Relaxed structures: GaAlS3

The amount of Si in GaAlS3 was varied, by putting it in place of one Ga atom in cells of 40 and 20 atoms. In each cell the atoms and the lattice relaxed.

Si substituting for Ga in GaAlS3 (R-3), 12.5% Si, spin-polarized, relaxed in PBEsol (VASP):
{"group": "R3", "cell": {"a": 12.129, "c": 16.463}, "sites": [["Al", "3a", 0, 0, 0.3472], ["Al", "3a", 0, 0, 0.6504], ["Al", "9b", 0.0018, 0.5002, 0.653], ["Al", "9b", 0.167, 0.833, 0.6807], ["Ga", "3a", 0, 0, 0.1435], ["Ga", "9b", 0.0001, 0.4999, 0.1435], ["Ga", "9b", 0.0011, 0.5006, 0.857], ["S", "9b", 0.0024, 0.1514, 0.7491], ["S", "9b", 0.0042, 0.6542, 0.7485], ["S", "9b", 0.0127, 0.1839, 0.0837], ["S", "9b", 0.0166, 0.3358, 0.5852], ["S", "9b", 0.0174, 0.8356, 0.5839], ["S", "9b", 0.1546, 0.1497, 0.251], ["S", "9b", 0.1702, 0.4864, 0.0826], ["S", "9b", 0.1706, 0.679, 0.5845], ["Si", "3a", 0, 0, 0.8506]]}

Si substituting for Ga in GaAlS3 (R-3), 25% Si, relaxed in PBEsol (VASP):
20
Lattice="3.0262 -5.2416 0 6.0525 0 0 -3.0262 -1.7472 10.9705" pbc="T T T"
Al 3.026 -1.747 0.239
S 5.102 -5.107 1.36
S 1.871 -3.511 1.36
S 5.131 -1.865 1.36
Si 3.026 -5.242 2.462
Ga 6.052 -3.494 3.08
S 7.245 -5.281 4.106
S 3.909 -3.634 4.106
S 0.951 -1.568 4.106
Al 3.026 -1.747 5.256
Al 3.026 -5.242 5.725
S 5.102 -5.414 6.83
S 2.138 -3.357 6.83
S -1.188 -1.712 6.83
Ga 0 -3.494 7.843
Ga 3.026 -1.747 8.626
S 0.957 -5.059 9.616
S 4.219 -3.541 9.616
S 0.877 -1.884 9.616
Al 3.026 -5.242 10.742
